Relaxed structures: Cu2ZnGeTe4

A uniaxial stress strained Cu2ZnGeTe4 along [001]. Positive strain is tensile. Indices refer to the conventional cell of the ordered crystal (I-42m). The atoms and the rest of the lattice relaxed, so that the only stress is the imposed one.

Cu2ZnGeTe4 (I-42m), relaxed in PW91 (GPAW):
{"group": "I-42m", "cell": {"a": 6.084, "c": 12.057}, "sites": [["Cu", "4d", 0, 0.5, 0.25], ["Ge", "2b", 0, 0, 0.5], ["Te", "8i", 0.2492, 0.2492, 0.633], ["Zn", "2a", 0, 0, 0]]}

Cu2ZnGeTe4 (I-42m), -1.5% uniaxial strain along [001], relaxed in PBEsol (our DFT code):
{"group": "I-42m", "cell": {"a": 6.025, "c": 11.677}, "sites": [["Cu", "4d", 0, 0.5, 0.25], ["Ge", "2b", 0, 0, 0.5], ["Te", "8i", 0.2498, 0.2498, 0.6342], ["Zn", "2a", 0, 0, 0]]}

Cu2ZnGeTe4 (I-42m), -1.5% uniaxial strain along [001], relaxed in r2SCAN (our DFT code):
{"group": "I-42m", "cell": {"a": 6.059, "c": 11.812}, "sites": [["Cu", "4d", 0, 0.5, 0.25], ["Ge", "2b", 0, 0, 0.5], ["Te", "8i", 0.2484, 0.2484, 0.6328], ["Zn", "2a", 0, 0, 0]]}

Cu2ZnGeTe4 (I-42m), +1.5% uniaxial strain along [001], relaxed in PBEsol (our DFT code):
{"group": "I-42m", "cell": {"a": 5.957, "c": 12.033}, "sites": [["Cu", "4d", 0, 0.5, 0.25], ["Ge", "2b", 0, 0, 0.5], ["Te", "8i", 0.2499, 0.2499, 0.1334], ["Zn", "2a", 0, 0, 0]]}

Cu2ZnGeTe4 (I-42m), +1.5% uniaxial strain along [001], relaxed in r2SCAN (our DFT code):
{"group": "I-42m", "cell": {"a": 5.993, "c": 12.172}, "sites": [["Cu", "4d", 0, 0.5, 0.25], ["Ge", "2b", 0, 0, 0.5], ["Te", "8i", 0.2487, 0.2487, 0.6321], ["Zn", "2a", 0, 0, 0]]}

Cu2ZnGeTe4 (I-42m), +3% uniaxial strain along [001], relaxed in PBEsol (our DFT code):
{"group": "I-42m", "cell": {"a": 5.925, "c": 12.211}, "sites": [["Cu", "4d", 0, 0.5, 0.25], ["Ge", "2b", 0, 0, 0.5], ["Te", "8i", 0.2497, 0.2497, 0.1331], ["Zn", "2a", 0, 0, 0]]}

Cu2ZnGeTe4 (I-42m), +3% uniaxial strain along [001], relaxed in PW91 (GPAW):
{"group": "I-42m", "cell": {"a": 6.019, "c": 12.419}, "sites": [["Cu", "4d", 0, 0.5, 0.25], ["Ge", "2b", 0, 0, 0.5], ["Te", "8i", 0.2495, 0.2495, 0.6322], ["Zn", "2a", 0, 0, 0]]}

Cu2ZnGeTe4 (I-42m), +3% uniaxial strain along [001], relaxed in r2SCAN (our DFT code):
{"group": "I-42m", "cell": {"a": 5.962, "c": 12.352}, "sites": [["Cu", "4d", 0, 0.5, 0.25], ["Ge", "2b", 0, 0, 0.5], ["Te", "8i", 0.2489, 0.2489, 0.6317], ["Zn", "2a", 0, 0, 0]]}

Cu2ZnGeTe4 (I-42m), +3% uniaxial strain along [001], relaxed in LDA (CP2K):
{"group": "I-42m", "cell": {"a": 5.894, "c": 12.193}, "sites": [["Cu", "4d", 0, 0.5, 0.25], ["Ge", "2b", 0, 0, 0.5], ["Te", "8i", 0.2498, 0.2498, 0.1324], ["Zn", "2a", 0, 0, 0]]}

Cu2ZnGeTe4 (I-42m), +3% uniaxial strain along [001], other dimensions held, relaxed in PBEsol (our DFT code):
{"group": "I-42m", "cell": {"a": 5.99, "c": 12.211}, "sites": [["Cu", "4d", 0, 0.5, 0.25], ["Ge", "2b", 0, 0, 0.5], ["Te", "8i", 0.2498, 0.2498, 0.6333], ["Zn", "2a", 0, 0, 0]]}

Cu2ZnGeTe4 (I-42m), +3% uniaxial strain along [001], other dimensions held, relaxed in r2SCAN (our DFT code):
{"group": "I-42m", "cell": {"a": 6.024, "c": 12.352}, "sites": [["Cu", "4d", 0, 0.5, 0.25], ["Ge", "2b", 0, 0, 0.5], ["Te", "8i", 0.2486, 0.2486, 0.6318], ["Zn", "2a", 0, 0, 0]]}
